Trigonal Cs2PbF6 from first principles

The starting structure is a calculated one, made by putting other elements into a structure from the Materials Project or the Crystallography Open Database and relaxing it with the learned potential PET-OMat.

How was it computed?
Structure relaxed by HSE06 in our DFT code. Also run on that structure: the hybrid HISS+SOC (our DFT code). Relaxed separately: r2SCAN (our DFT code) and r2SCAN+SOC (our DFT code).

Computing times, on virtual CPUs of a shared AMD EPYC server
Method | k-points | One run
HSE06 (our DFT code) | 4×4×5 | 35 s on 2 CPUs
r2SCAN (our DFT code) | 4×4×5 | 19 s on 1 CPU
mBEEF (VASP) | 4×4×5 | not given
r2SCAN+SOC (our DFT code) | 4×4×5 | 36 s on 1 CPU
HISS+SOC (our DFT code) | 3×3×3 | 2.2 min on 2 CPUs
One run is the wall time to compute the 9-atom cell from scratch, at fixed geometry with those k-points, plus any analysis of its bands, orbitals and charges, which differs between methods. Semilocal runs correct the energies, forces and stresses of HISS+SOC (our DFT code) for a coarse k-mesh, and a single run's time leaves them out.

HISS is a doubly range-separated hybrid on PBE, with exact exchange only at middle range.

Where are the atoms?
The crystal is trigonal (P-3m1). Its primitive cell in fractional coordinates:
a, b, c = 6.5, 6.5, 5.125 Å; α, β, γ = 90°, 90°, 120°
F 0.1541 0.8459 0.78
F 0.8459 0.1541 0.22
F 0.1541 0.3082 0.78
F 0.8459 0.6918 0.22
F 0.6918 0.8459 0.78
F 0.3082 0.1541 0.22
Cs 0.3333 0.6667 0.3022
Cs 0.6667 0.3333 0.6978
Pb 0 0 0

Pb has 6 F at 2.07 Å.

What is known of its stability?
At 0 K, PBEsol in our DFT code finds no imaginary vibration at the zone centre, though the machine-learned potential PET-MAD-S 1.6 finds it unstable, with imaginary vibration in a supercell of 72 atoms (down to 63i cm⁻¹).

What does the calculation predict?
Method | Band gap (eV) | Formation energy (eV/atom) | Volume per atom (Å³) | Harmonic-mean electron mass (m_e)
HSE06 | 5.95 | −2.497 | 20.84 | n/a
r2SCAN | 4.52 | −2.660 | 19.89 | 1.053
r2SCAN+SOC | 4.53 | −2.627 | 19.87 | n/a
HISS+SOC | 6.83 | n/a | n/a | 0.973